Tetragonal Pd5Au from first principles

Pd5Au was built from Pt5Au (P4/mmm) by replacing Pt by Pd.

r2SCAN: meta-GGA DFT (our DFT code), gave the structure
HSE06: hybrid DFT (our DFT code), relaxed for itself
PBEsol: plane-wave DFT (our DFT code), relaxed for itself
PET-OMat-S: machine-learned potential, relaxed for itself

Computing times, on virtual CPUs of a shared AMD EPYC server
Method | k-points | One run
r2SCAN (our DFT code) | 12×12×3 | 40 s on 1 CPU
r2SCAN (VASP) | 12×12×3 | not given
PBEsol (our DFT code) | 12×12×3 | 18 s on 1 CPU
revTPSS (VASP) | 12×12×3 | not given
MS0 (VASP) | 12×12×3 | not given
HSE03 (our DFT code) | 10×10×3 | 40 s on 4 CPUs
HSE06 (our DFT code) | 10×10×3 | 49 s on 4 CPUs
PET-OMat-S | n/a | under 1 s on 1 CPU
One run is the wall time to compute the 6-atom cell from scratch, at fixed geometry with those k-points, plus any analysis of its bands, orbitals and charges, which differs between methods.

HSE06 tends to make a metal's bands too wide and its moments too large, so a GGA is often nearer to measurement. The density of states is a broadened average over interpolated bands, and can be 20% or more from the value at the Fermi level itself.

data_Pd5Au
_symmetry_space_group_name_H-M 'P4/mmm'
_symmetry_Int_Tables_number 123
_cell_length_a 2.796
_cell_length_b 2.796
_cell_length_c 11.772
_cell_angle_alpha 90
_cell_angle_beta 90
_cell_angle_gamma 90
loop_
_atom_site_label
_atom_site_fract_x
_atom_site_fract_y
_atom_site_fract_z
Pd1 0 0 0
Pd2 0 0 0.3259
Pd3 0.5 0.5 0.1621
Au1 0.5 0.5 0.5

Property | r2SCAN | HSE06 | PBEsol | PET-OMat-S
Formation energy (eV/atom) | −0.027 | −0.040 | −0.019 | −0.028
Volume per atom (Å³) | 15.34 | 15.35 | 14.94 | 15.74
Bulk modulus (GPa) | 180 | 170 | 200 | 157
Density of states at E_F (states/eV per atom) | 1.63 | 0.97 | 1.71 | n/a
Shear modulus (GPa) | 40 | 33 | 51 | 36
Debye temperature from elasticity (K) | 236 | 216 | 265 | 226
Highest phonon at Γ (cm⁻¹) | n/a | n/a | 221 | 200

It has no band gap in r2SCAN, and the states at the Fermi level are mainly Pd d. It has none in HSE03 or HSE06 either.

At 0 K, PBEsol finds no imaginary vibration at the zone centre.